Relaxed structures: PtCoNi

In PtCoNi, every Co atom was replaced by Al, Cu, Rh or Ir. Each began in the structure of PtCoNi, and the atoms and the lattice relaxed within its symmetry.

PtCoNi (P3m1), spin-polarized, relaxed in r2SCAN (our DFT code):
{"group": "P3m1", "cell": {"a": 2.63, "c": 12.602}, "sites": [["Co", "1a", 0, 0, 0.6043], ["Co", "1a", 0, 0, 0.9096], ["Ni", "1c", "2/3", "1/3", 0.0601], ["Ni", "1c", "2/3", "1/3", 0.7573], ["Pt", "1a", 0, 0, 0.2331], ["Pt", "1c", "2/3", "1/3", 0.4355]]}

PtCoNi (P3m1), spin-polarized, relaxed in N12 (VASP):
{"group": "P3m1", "cell": {"a": 2.629, "c": 12.411}, "sites": [["Co", "1a", 0, 0, 0.6041], ["Co", "1a", 0, 0, 0.9098], ["Ni", "1c", "2/3", "1/3", 0.0605], ["Ni", "1c", "2/3", "1/3", 0.7571], ["Pt", "1a", 0, 0, 0.234], ["Pt", "1c", "2/3", "1/3", 0.4344]]}

PtAlNi (P3m1), relaxed in r2SCAN (our DFT code):
{"group": "P3m1", "cell": {"a": 2.761, "c": 12.109}, "sites": [["Al", "1a", 0, 0, 0.6014], ["Al", "1a", 0, 0, 0.9109], ["Ni", "1c", "2/3", "1/3", 0.0612], ["Ni", "1c", "2/3", "1/3", 0.7547], ["Pt", "1a", 0, 0, 0.2349], ["Pt", "1c", "2/3", "1/3", 0.4369]]}

PtAlNi (P3m1), relaxed in PBEsol (our DFT code):
{"group": "P3m1", "cell": {"a": 2.754, "c": 12.062}, "sites": [["Al", "1a", 0, 0, 0.601], ["Al", "1a", 0, 0, 0.9113], ["Ni", "1c", "2/3", "1/3", 0.0622], ["Ni", "1c", "2/3", "1/3", 0.7547], ["Pt", "1a", 0, 0, 0.2356], ["Pt", "1c", "2/3", "1/3", 0.4352]]}

PtAlNi (P3m1), relaxed in N12 (VASP):
{"group": "P3m1", "cell": {"a": 2.771, "c": 11.959}, "sites": [["Al", "1a", 0, 0, 0.6009], ["Al", "1a", 0, 0, 0.9111], ["Ni", "1c", "2/3", "1/3", 0.0613], ["Ni", "1c", "2/3", "1/3", 0.7543], ["Pt", "1a", 0, 0, 0.2358], ["Pt", "1c", "2/3", "1/3", 0.4367]]}

PtAlNi (P3m1), relaxed in HSE06 (our DFT code):
{"group": "P3m1", "cell": {"a": 2.771, "c": 11.99}, "sites": [["Al", "1a", 0, 0, 0.6015], ["Al", "1a", 0, 0, 0.911], ["Ni", "1c", "2/3", "1/3", 0.059], ["Ni", "1c", "2/3", "1/3", 0.7547], ["Pt", "1a", 0, 0, 0.2358], ["Pt", "1c", "2/3", "1/3", 0.438]]}

PtCuNi (P3m1), spin-polarized, relaxed in r2SCAN (our DFT code):
{"group": "P3m1", "cell": {"a": 2.645, "c": 12.748}, "sites": [["Cu", "1a", 0, 0, 0.6023], ["Cu", "1a", 0, 0, 0.9103], ["Ni", "1c", "2/3", "1/3", 0.0681], ["Ni", "1c", "2/3", "1/3", 0.756], ["Pt", "1a", 0, 0, 0.2326], ["Pt", "1c", "2/3", "1/3", 0.4308]]}

PtCuNi (P3m1), spin-polarized, relaxed in PBEsol (our DFT code):
{"group": "P3m1", "cell": {"a": 2.626, "c": 12.676}, "sites": [["Cu", "1a", 0, 0, 0.6021], ["Cu", "1a", 0, 0, 0.9111], ["Ni", "1c", "2/3", "1/3", 0.0666], ["Ni", "1c", "2/3", "1/3", 0.7564], ["Pt", "1a", 0, 0, 0.2339], ["Pt", "1c", "2/3", "1/3", 0.4299]]}

PtCuNi (P3m1), spin-polarized, relaxed in N12 (VASP):
{"group": "P3m1", "cell": {"a": 2.639, "c": 12.665}, "sites": [["Cu", "1a", 0, 0, 0.6019], ["Cu", "1a", 0, 0, 0.9112], ["Ni", "1c", "2/3", "1/3", 0.0672], ["Ni", "1c", "2/3", "1/3", 0.7565], ["Pt", "1a", 0, 0, 0.2338], ["Pt", "1c", "2/3", "1/3", 0.4294]]}

PtCuNi (P3m1), spin-polarized, relaxed in HSE06 (our DFT code) (doubtful):
{"group": "P3m1", "cell": {"a": 2.659, "c": 13.039}, "sites": [["Cu", "1a", 0, 0, 0.5962], ["Cu", "1a", 0, 0, 0.9131], ["Ni", "1c", "2/3", "1/3", 0.0742], ["Ni", "1c", "2/3", "1/3", 0.7548], ["Pt", "1a", 0, 0, 0.2344], ["Pt", "1c", "2/3", "1/3", 0.4273]]}

PtRhNi (P3m1), spin-polarized, relaxed in PBEsol (our DFT code):
{"group": "P3m1", "cell": {"a": 2.672, "c": 12.903}, "sites": [["Ni", "1c", "2/3", "1/3", 0.071], ["Ni", "1c", "2/3", "1/3", 0.7567], ["Pt", "1a", 0, 0, 0.2347], ["Pt", "1c", "2/3", "1/3", 0.4226], ["Rh", "1a", 0, 0, 0.6003], ["Rh", "1a", 0, 0, 0.9147]]}

PtRhNi (P3m1), spin-polarized, relaxed in N12 (VASP):
{"group": "P3m1", "cell": {"a": 2.683, "c": 12.884}, "sites": [["Ni", "1c", "2/3", "1/3", 0.0709], ["Ni", "1c", "2/3", "1/3", 0.757], ["Pt", "1a", 0, 0, 0.2343], ["Pt", "1c", "2/3", "1/3", 0.4224], ["Rh", "1a", 0, 0, 0.6005], ["Rh", "1a", 0, 0, 0.9148]]}

PtIrNi (P3m1), spin-polarized, relaxed in PBEsol (our DFT code):
{"group": "P3m1", "cell": {"a": 2.686, "c": 12.859}, "sites": [["Ir", "1a", 0, 0, 0.6012], ["Ir", "1a", 0, 0, 0.9151], ["Ni", "1c", "2/3", "1/3", 0.0704], ["Ni", "1c", "2/3", "1/3", 0.7573], ["Pt", "1a", 0, 0, 0.234], ["Pt", "1c", "2/3", "1/3", 0.4219]]}

PtIrNi (P3m1), spin-polarized, relaxed in HSE06 (our DFT code) (doubtful):
{"group": "P3m1", "cell": {"a": 2.718, "c": 13.097}, "sites": [["Ir", "1a", 0, 0, 0.5979], ["Ir", "1a", 0, 0, 0.9162], ["Ni", "1c", "2/3", "1/3", 0.077], ["Ni", "1c", "2/3", "1/3", 0.7537], ["Pt", "1a", 0, 0, 0.2348], ["Pt", "1c", "2/3", "1/3", 0.4204]]}

PtIrNi (P3m1), held on the lattice of PtCoNi, relaxed in r2SCAN (our DFT code):
{"group": "P3m1", "cell": {"a": 2.63, "c": 12.602}, "sites": [["Ir", "1a", 0, 0, 0.6021], ["Ir", "1a", 0, 0, 0.9158], ["Ni", "1c", "2/3", "1/3", 0.0699], ["Ni", "1c", "2/3", "1/3", 0.7584], ["Pt", "1a", 0, 0, 0.2328], ["Pt", "1c", "2/3", "1/3", 0.4211]]}

PtIrNi (P3m1), held on the lattice of PtCoNi, relaxed in PBEsol (our DFT code):
{"group": "P3m1", "cell": {"a": 2.62, "c": 12.466}, "sites": [["Ir", "1a", 0, 0, 0.6009], ["Ir", "1a", 0, 0, 0.9158], ["Ni", "1c", "2/3", "1/3", 0.0709], ["Ni", "1c", "2/3", "1/3", 0.7581], ["Pt", "1a", 0, 0, 0.2337], ["Pt", "1c", "2/3", "1/3", 0.4205]]}

PtIrNi (P3m1), held on the lattice of PtCoNi, relaxed in N12 (VASP):
{"group": "P3m1", "cell": {"a": 2.629, "c": 12.411}, "sites": [["Ir", "1a", 0, 0, 0.6011], ["Ir", "1a", 0, 0, 0.9159], ["Ni", "1c", "2/3", "1/3", 0.0709], ["Ni", "1c", "2/3", "1/3", 0.7582], ["Pt", "1a", 0, 0, 0.2334], ["Pt", "1c", "2/3", "1/3", 0.4205]]}

PtIrNi (P3m1), held on the lattice of PtCoNi, relaxed in HSE06 (our DFT code):
{"group": "P3m1", "cell": {"a": 2.659, "c": 12.909}, "sites": [["Ir", "1a", 0, 0, 0.6046], ["Ir", "1a", 0, 0, 0.9157], ["Ni", "1c", "2/3", "1/3", 0.0663], ["Ni", "1c", "2/3", "1/3", 0.7579], ["Pt", "1a", 0, 0, 0.232], ["Pt", "1c", "2/3", "1/3", 0.4236]]}
